Crystal record: WNi3Mg2 (P4/mmm)

WNi3Mg2 was derived from WNi3Zn2 (P4/mmm) by replacing Zn by Mg.

How was it computed?
Structure relaxed by r2SCAN in our DFT code. Relaxed separately: the hybrid HSE06 (our DFT code), PBEsol (our DFT code) and the machine-learned potential SevenNet-0.

Computing times, on virtual CPUs of a shared AMD EPYC server
Method | k-points | One run
r2SCAN (our DFT code) | 13×13×3 | 34 s on 1 CPU
r2SCAN (VASP) | 13×13×3 | not given
PBEsol (our DFT code) | 13×13×3 | 20 s on 1 CPU
TPSS (VASP) | 13×13×3 | not given
MS0 (VASP) | 13×13×3 | not given
HSE06 (our DFT code) | 11×11×3 | 31 s on 4 CPUs
SevenNet-0 | n/a | under 1 s on 1 CPU
PBEsol+DMFT (w2dynamics) | 18×18×4 | not given
One run is the wall time to compute the 6-atom cell from scratch, at fixed geometry with those k-points, plus any analysis of its bands, orbitals and charges, which differs between methods. DMFT's k-points and times are for primitive cells, which can have fewer atoms, and one run covers its bands and all the iterations of its loop.

The properties listed below are for a state with no moment on Ni. HSE06 tends to make a metal's bands too wide and its moments too large, so a GGA is often nearer to measurement. The density of states is a broadened average over interpolated bands, and can be 20% or more from the value at the Fermi level itself.

Where are the atoms?
{"space_group": "P4/mmm (No. 123)", "abc_angstrom": [2.74, 2.74, 10.718], "angles": [90, 90, 90], "sites": [["Ni", "1d", 0.5, 0.5, 0.5], ["Ni", "2h", 0.5, 0.5, 0.1614], ["Mg", "2g", 0, 0, 0.3343], ["W", "1a", 0, 0, 0]]}

What is known of its stability?
At 0 K, r2SCAN finds no imaginary vibration at the zone centre, though SevenNet-0 finds it unstable, with imaginary vibration in a supercell of 24 atoms (down to 34i cm⁻¹).

What does the calculation predict?
Property | r2SCAN | HSE06 | PBEsol | SevenNet-0
Formation energy (eV/atom) | −0.013 | 0.000 | −0.059 | −0.123
Volume per atom (Å³) | 13.41 | 13.31 | 13.31 | 14.14
Bulk modulus (GPa) | n/a | 135 | 135 | 132
Density of states at E_F (states/eV per atom) | 0.57 | 0.47 | 0.57 | n/a
Shear modulus (GPa) | n/a | 71 | 71 | 30
Debye temperature from elasticity (K) | n/a | 403 | 404 | 269
Highest phonon at Γ (cm⁻¹) | 293 | 285 | 292 | 281

It has no band gap in r2SCAN, and the states at the Fermi level are mainly Ni d and W d. It has none in HSE06 either. Dynamical mean-field theory (PBEsol+DMFT in w2dynamics; U = 8.5 eV and J = 0.93 eV on Ni d) describes the paramagnet at 600 K. Such results depend on U and J. The paramagnet is a Fermi liquid. It has a mass enhancement of 1.2 and no large unscreened d moment.